Crystal record: YTaBi2O8 (Cmmm)

The starting structure is a calculated one from the Alexandria database (agm004899910).

We optimised the atoms and lattice with plane-wave r2SCAN in our DFT code, keeping the symmetry. For comparison we relaxed it with PBEsol (our DFT code) and the machine-learned potential MACE-MPA-0.

Computing times, on virtual CPUs of a shared AMD EPYC server
Method | k-points | One run
r2SCAN (our DFT code) | 6×6×5 | 42 s on 1 CPU
r2SCAN (VASP) | 6×6×5 | not given
PBEsol (our DFT code) | 6×6×5 | 30 s on 1 CPU
r2SCAN (our DFT code, second run) | 6×6×5 | 32 s on 1 CPU
HSE06 (our DFT code) | 6×6×5 | 54 s on 4 CPUs
MACE-MPA-0 | n/a | 1.2 s on 1 CPU
One run is the wall time to compute the 12-atom cell from scratch, at fixed geometry with those k-points, plus any analysis of its bands, orbitals and charges, which differs between methods.

A machine-learned potential finds that this structure, once disturbed, distorts and gains at least 10 meV per atom. The density of states is a broadened average over interpolated bands, and can be 20% or more from the value at the Fermi level itself.

The crystal is orthorhombic (Cmmm). Its primitive cell in POSCAR format:
YTaBi2O8
1.0
3.5296 -3.5469 0
3.5296 3.5469 0
0 0 6.8249
O Y Ta Bi
8 1 1 2
Direct
0.6852 0.3148 0
0.3148 0.6852 0
0.715 0.285 0.5
0.285 0.715 0.5
0.1837 0.1837 0.2788
0.8163 0.8163 0.7212
0.8163 0.8163 0.2788
0.1837 0.1837 0.7212
0 0 0
0 0 0.5
0.5 0.5 0.2552
0.5 0.5 0.7448

Formation energy (eV/atom): r2SCAN gives −2.216, PBEsol gives −2.106, MACE-MPA-0 gives −2.237
Volume per atom (Å³): r2SCAN gives 14.24, PBEsol gives 14.18, MACE-MPA-0 gives 14.72
Bulk modulus (GPa): PBEsol gives 153, MACE-MPA-0 gives 152
Density of states within 0.4 eV of E_F (states/eV per atom): r2SCAN gives 0.20, PBEsol gives 0.23
Shear modulus (GPa): PBEsol gives 64, MACE-MPA-0 gives 61
Debye temperature from elasticity (K): PBEsol gives 390, MACE-MPA-0 gives 384

It has no band gap in r2SCAN, and the states at the Fermi level are mainly O p and Bi s.

At 0 K, PBEsol finds it unstable, with imaginary vibration at the zone centre (down to 312i cm⁻¹).